Relaxed structures: GaAl2As2P

Films of GaAl2As2P with (010) faces were cut to different thicknesses. Each has the bulk's composition, and bare surfaces. Indices refer to the conventional cell of the ordered crystal (Cm). The in-plane lattice was held at the bulk's, and all atoms relaxed.

The (010) surface of GaAl2As2P (Cm), 4.0 Å film, relaxed in PBE:
12
Lattice="12.0022 0 0 -0.0022 5.6535 0 0 0 15.0008" pbc="T T F"
As 4.02 1.635 6.209
As 11.977 1.642 6.218
P 8.006 1.635 6.418
Al 2.002 2.622 7.194
Ga 6.028 2.598 7.26
Al 9.97 2.588 7.273
Ga 0.026 5.424 7.741
Al 3.968 5.415 7.728
Al 8.002 5.449 7.807
P 2.004 4.462 8.582
As 5.975 4.469 8.783
As 10.02 4.462 8.792

The (010) surface of GaAl2As2P (Cm), 6.0 Å film, relaxed in PBE:
18
Lattice="12.0022 0 0 -0.0022 5.6535 0 0 0 17.0015" pbc="T T F"
As 0.01 1.395 6.237
As 3.985 1.391 6.252
P 8.007 1.411 6.359
Ga 6.037 2.583 6.877
Al 9.967 2.579 6.882
Al 1.995 2.664 6.901
Ga 0.055 0.239 8.501
Al 3.939 0.231 8.501
Al 8.009 0.304 8.501
P 1.999 4.434 8.501
As 10 4.443 8.501
As 5.998 4.462 8.501
Ga 6.037 2.583 10.124
Al 9.967 2.579 10.119
Al 1.995 2.664 10.1
P 8.007 1.411 10.643
As 3.985 1.391 10.749
As 0.01 1.395 10.764

The (010) surface of GaAl2As2P (Cm), 8.0 Å film, relaxed in PBE:
24
Lattice="12.0022 0 0 -0.0022 5.6535 0 0 0 19.0023" pbc="T T F"
As 0.006 1.39 6.221
As 3.991 1.398 6.224
P 8.006 1.405 6.36
Ga 6.038 2.533 6.977
Al 9.969 2.517 6.988
Al 1.995 2.585 7.014
Ga 0.047 0.12 8.372
Al 3.948 0.128 8.359
Al 8.006 0.218 8.409
P 2.005 4.373 8.549
As 6.005 4.398 8.553
As 9.986 4.376 8.56
As 3.986 1.549 10.442
As 0.005 1.571 10.449
P 8.007 1.547 10.453
Ga 6.047 2.946 10.63
Al 2.003 3.045 10.593
Al 9.948 2.954 10.643
Al 3.967 5.344 12.015
Ga 0.036 5.36 12.026
Al 7.995 5.412 11.989
P 2.004 4.231 12.643
As 6.006 4.217 12.781
As 9.991 4.225 12.778

The (010) surface of GaAl2As2P (Cm), 10.0 Å film, relaxed in PBE:
30
Lattice="12.0022 0 0 -0.0022 5.6535 0 0 0 21.003" pbc="T T F"
As 0.012 1.351 6.233
As 3.988 1.356 6.247
P 8.006 1.359 6.389
Ga 6.037 2.499 6.957
Al 9.972 2.487 6.96
Al 1.994 2.56 6.997
Ga 0.054 0.114 8.412
Al 3.943 0.114 8.406
Al 8.005 0.196 8.46
P 2.002 4.362 8.518
As 6 4.387 8.504
As 9.995 4.37 8.497
As 0.016 1.507 10.502
As 3.971 1.484 10.502
P 8.006 1.494 10.502
Ga 6.037 2.892 10.502
Al 9.953 2.901 10.502
Al 2.003 3.012 10.502
Al 8.005 0.196 12.543
P 2.002 4.362 12.485
As 6 4.387 12.499
As 9.995 4.37 12.506
Ga 0.054 0.114 12.591
Al 3.943 0.114 12.597
Ga 6.037 2.499 14.046
Al 9.972 2.487 14.043
Al 1.994 2.56 14.006
P 8.006 1.359 14.614
As 0.012 1.351 14.77
As 3.988 1.356 14.756
